Crystal record: Hf2Zr3CN4 (I4mm)

The starting structure is that of ZrN (Fm-3m), with 2/5 of the Zr replaced by Hf and 1/5 of the N replaced by C in one ordered arrangement.

We optimised the atoms and lattice with plane-wave PBE in VASP, keeping the symmetry. For comparison we relaxed it with the machine-learned potential PET-OMat-S.

Computing times, on virtual CPUs of a shared server
Method | k-points | One run
PBE (VASP) | 10×10×10 | 2.7 min on 4 CPUs
revTPSS (VASP) | 10×10×10 | 3.8 min on 6 CPUs
PET-OMat-S | n/a | under 1 s on 1 CPU
One run is the wall time to compute the 10-atom cell from scratch, at fixed geometry with those k-points, plus any analysis of its bands, orbitals and charges, which differs between methods.

The formation energy's elemental references include diamond-cubic C. The density of states is a broadened average over interpolated bands, and can be 20% or more from the value at the Fermi level itself. The k-mesh alone can make changes of about 3% in the density of states, so its trend here is hardly resolved.

data_Hf2Zr3CN4
_symmetry_space_group_name_H-M 'I4mm'
_symmetry_Int_Tables_number 107
_cell_length_a 3.246
_cell_length_b 3.246
_cell_length_c 23.038
_cell_angle_alpha 90
_cell_angle_beta 90
_cell_angle_gamma 90
loop_
_atom_site_label
_atom_site_fract_x
_atom_site_fract_y
_atom_site_fract_z
C1 0 0 0.799
N1 0 0 0.0014
N2 0 0 0.4007
N3 0 0 0.1976
N4 0 0 0.6014
Zr1 0 0 0.8995
Zr2 0 0 0.2999
Zr3 0 0 0.5003
Hf1 0 0 0.7008
Hf2 0 0 0.0995

At 0 K, PET-OMat-S finds no imaginary vibration in a supercell of 40 atoms.

Formation energy (eV/atom): PBE gives −1.616, PET-OMat-S gives −1.659
Volume per atom (Å³): PBE gives 12.13, PET-OMat-S gives 12.13
Bulk modulus (GPa): PET-OMat-S gives 236
Density of states at E_F (states/eV per atom): PBE gives 0.31

It has no band gap in PBE, and the states at the Fermi level are mainly Zr d and Hf d.